Relaxed structures: CrP

Films of CrP with (11-20) faces were cut to different thicknesses. Each has the bulk's composition, and bare surfaces. The in-plane lattice was held at the bulk's, and all atoms relaxed.

The (11-20) surface of CrP (P63/mmc), 4.5 Å film, relaxed in LDA (Quantum ESPRESSO) (doubtful):
12
Lattice="5.905 0 0 0 5.2269 0 0 0 16.0215" pbc="T T F"
P 4.429 0.978 6.442
P 1.476 4.249 6.442
Cr 0 2.613 6.744
Cr 2.953 2.613 6.744
Cr 0 0 8.011
Cr 2.953 0 8.011
P 1.476 1.652 8.011
P 4.429 3.575 8.011
Cr 0 2.613 9.277
Cr 2.953 2.613 9.277
P 4.429 0.978 9.58
P 1.476 4.249 9.58

The (11-20) surface of CrP (P63/mmc), 6.0 Å film, relaxed in LDA (Quantum ESPRESSO) (doubtful):
16
Lattice="5.905 0 0 0 5.2269 0 0 0 17.5323" pbc="T T F"
P 4.429 1.014 6.393
P 1.476 4.213 6.393
Cr 0 2.613 6.823
Cr 2.953 2.613 6.823
Cr 0 0 7.937
Cr 2.953 0 7.937
P 1.476 1.7 8.086
P 4.429 3.527 8.086
P 4.429 0.914 9.446
P 1.476 4.313 9.446
Cr 0 2.613 9.595
Cr 2.953 2.613 9.595
Cr 0 0 10.709
Cr 2.953 0 10.709
P 1.476 1.599 11.139
P 4.429 3.628 11.139

The (11-20) surface of CrP (P63/mmc), 7.6 Å film, relaxed in LDA (Quantum ESPRESSO) (doubtful):
20
Lattice="5.905 0 0 0 5.2269 0 0 0 19.0431" pbc="T T F"
P 4.429 0.99 6.424
P 1.476 4.237 6.424
Cr 0 2.613 6.759
Cr 2.953 2.613 6.759
Cr 0 0 8.016
Cr 2.953 0 8.016
P 1.476 1.713 8.024
P 4.429 3.514 8.024
P 4.429 0.855 9.522
Cr 0 2.613 9.522
Cr 2.953 2.613 9.522
P 1.476 4.372 9.522
Cr 0 0 11.027
Cr 2.953 0 11.027
P 1.476 1.713 11.019
P 4.429 3.514 11.019
Cr 0 2.613 12.284
Cr 2.953 2.613 12.284
P 4.429 0.99 12.619
P 1.476 4.237 12.619

The (11-20) surface of CrP (P63/mmc), 9.1 Å film, relaxed in LDA (Quantum ESPRESSO) (doubtful):
24
Lattice="5.905 0 0 0 5.2269 0 0 0 20.5539" pbc="T T F"
P 4.429 1.005 6.404
P 1.476 4.222 6.404
Cr 0 2.613 6.798
Cr 2.953 2.613 6.798
Cr 0 0 7.98
Cr 2.953 0 7.98
P 1.476 1.71 8.054
P 4.429 3.517 8.054
P 4.429 0.865 9.479
P 1.476 4.362 9.479
Cr 0 2.613 9.59
Cr 2.953 2.613 9.59
Cr 0 0 10.964
Cr 2.953 0 10.964
P 1.476 1.748 11.075
P 4.429 3.479 11.075
P 4.429 0.904 12.499
P 1.476 4.323 12.499
Cr 0 2.613 12.574
Cr 2.953 2.613 12.574
Cr 0 0 13.756
Cr 2.953 0 13.756
P 1.476 1.609 14.15
P 4.429 3.618 14.15
